Relaxed structures: Cu2HfSe3

Sheets with different numbers of layers were taken from layered Cu2HfSe3, stacked as in the bulk. Each sheet stands free in vacuum, and its atoms and in-plane lattice relaxed.

Cu2HfSe3 (P21/m), relaxed in rVV10:
{"group": "P2_1/m", "cell": {"a": 7.061, "b": 3.806, "c": 10.042, "beta": 100.9}, "sites": [["Cu", "2e", 0.0606, 0.75, 0.4249], ["Cu", "2e", 0.4169, 0.25, 0.9167], ["Hf", "2e", 0.2401, 0.75, 0.7086], ["Se", "2e", 0.0579, 0.25, 0.8269], ["Se", "2e", 0.2854, 0.25, 0.5103], ["Se", "2e", 0.411, 0.25, 0.1682]]}

Cu2HfSe3 (P21/m), relaxed in r2SCAN+D3(BJ)-ATM:
{"group": "P2_1/m", "cell": {"a": 7.057, "b": 3.749, "c": 10.006, "beta": 101.74}, "sites": [["Cu", "2e", 0.0573, 0.75, 0.426], ["Cu", "2e", 0.417, 0.25, 0.917], ["Hf", "2e", 0.2431, 0.75, 0.7071], ["Se", "2e", 0.0653, 0.25, 0.8227], ["Se", "2e", 0.2778, 0.25, 0.5095], ["Se", "2e", 0.4145, 0.25, 0.1641]]}

A sheet of Cu2HfSe3 (P21/m), 1 layer, relaxed in r2SCAN+D3(BJ):
12
Lattice="10.9889 0 0 0 3.7484 0 0 0 16.4412" pbc="T T F"
Se 4.824 0.937 6.498
Se 8.389 2.811 6.62
Se 1.157 2.811 6.653
Cu 3.483 2.811 7.423
Hf 6.273 2.811 7.942
Cu 8.47 0.937 8.19
Cu 10.271 2.811 8.251
Hf 1.479 0.937 8.499
Cu 4.269 0.937 9.018
Se 6.595 0.937 9.788
Se 10.352 0.937 9.821
Se 2.929 2.811 9.943

A sheet of Cu2HfSe3 (P21/m), 1 layer, relaxed in rVV10:
12
Lattice="11.1082 0 0 0 3.8033 0 0 0 16.4412" pbc="T T F"
Se 4.908 0.951 6.454
Se 1.165 2.852 6.605
Se 8.468 2.852 6.572
Cu 3.525 2.852 7.399
Hf 6.343 2.852 7.956
Cu 8.56 0.951 8.177
Cu 10.384 2.852 8.265
Hf 1.494 0.951 8.485
Cu 4.311 0.951 9.042
Se 6.671 0.951 9.836
Se 10.476 0.951 9.869
Se 2.928 2.852 9.987

A sheet of Cu2HfSe3 (P21/m), 1 layer, relaxed in r2SCAN+D3(BJ)-ATM:
12
Lattice="10.9924 0 0 0 3.7494 0 0 0 16.4412" pbc="T T F"
Se 4.826 0.937 6.501
Se 8.391 2.812 6.623
Se 1.159 2.812 6.652
Cu 3.485 2.812 7.424
Hf 6.274 2.812 7.945
Cu 8.471 0.937 8.192
Cu 10.277 2.812 8.25
Hf 1.481 0.937 8.496
Cu 4.27 0.937 9.018
Se 6.596 0.937 9.79
Se 10.356 0.937 9.818
Se 2.929 2.812 9.941

A sheet of Cu2HfSe3 (P21/m), 2 layers, relaxed in r2SCAN+D3(BJ):
24
Lattice="10.9867 0 0 0 3.7485 0 0 0 22.698" pbc="T T F"
Se 4.823 0.937 6.523
Se 1.147 2.811 6.638
Se 8.363 2.811 6.642
Cu 3.477 2.811 7.427
Hf 6.26 2.811 7.981
Cu 8.45 0.937 8.215
Cu 10.26 2.811 8.244
Hf 1.47 0.937 8.48
Cu 4.263 0.937 9.052
Se 6.588 0.937 9.829
Se 10.344 0.937 9.81
Se 2.906 2.811 9.924
Se 1.608 0.937 12.774
Se 5.157 2.811 12.888
Se 8.913 2.811 12.869
Cu 0.252 2.811 13.646
Hf 3.045 2.811 14.218
Cu 5.242 0.937 14.454
Cu 7.052 2.811 14.483
Hf 9.242 0.937 14.717
Cu 1.037 0.937 15.271
Se 3.368 0.937 16.06
Se 7.138 0.937 16.056
Se 10.678 2.811 16.175

A sheet of Cu2HfSe3 (P21/m), 2 layers, relaxed in rVV10:
24
Lattice="11.1159 0 0 0 3.8067 0 0 0 22.698" pbc="T T F"
Se 4.916 0.952 6.451
Se 1.155 2.855 6.564
Se 8.448 2.855 6.573
Cu 3.522 2.855 7.371
Hf 6.334 2.855 7.972
Cu 8.545 0.952 8.183
Cu 10.381 2.855 8.233
Hf 1.483 0.952 8.437
Cu 4.305 0.952 9.037
Se 10.478 0.952 9.835
Se 6.664 0.952 9.857
Se 2.909 2.855 9.941
Se 1.659 0.952 12.757
Se 9.02 2.855 12.841
Se 5.206 2.855 12.863
Cu 0.262 2.855 13.661
Hf 3.085 2.855 14.261
Cu 5.303 0.952 14.466
Cu 7.139 2.855 14.515
Hf 9.35 0.952 14.726
Cu 1.045 0.952 15.327
Se 3.413 0.952 16.134
Se 7.236 0.952 16.125
Se 10.768 2.855 16.247

A sheet of Cu2HfSe3 (P21/m), 2 layers, relaxed in r2SCAN+D3(BJ)-ATM:
24
Lattice="10.9981 0 0 0 3.7513 0 0 0 22.698" pbc="T T F"
Se 4.822 0.938 6.49
Se 1.146 2.813 6.608
Se 8.367 2.813 6.61
Cu 3.476 2.813 7.395
Hf 6.26 2.813 7.946
Cu 8.452 0.938 8.181
Cu 10.268 2.813 8.21
Hf 1.468 0.938 8.448
Cu 4.261 0.938 9.014
Se 6.587 0.938 9.792
Se 10.351 0.938 9.776
Se 2.905 2.813 9.894
Se 1.614 0.938 12.804
Se 5.166 2.813 12.922
Se 8.931 2.813 12.906
Cu 0.259 2.813 13.684
Hf 3.052 2.813 14.25
Cu 5.249 0.938 14.488
Cu 7.065 2.813 14.517
Hf 9.257 0.938 14.752
Cu 1.043 0.938 15.303
Se 3.373 0.938 16.09
Se 7.15 0.938 16.088
Se 10.695 2.813 16.208
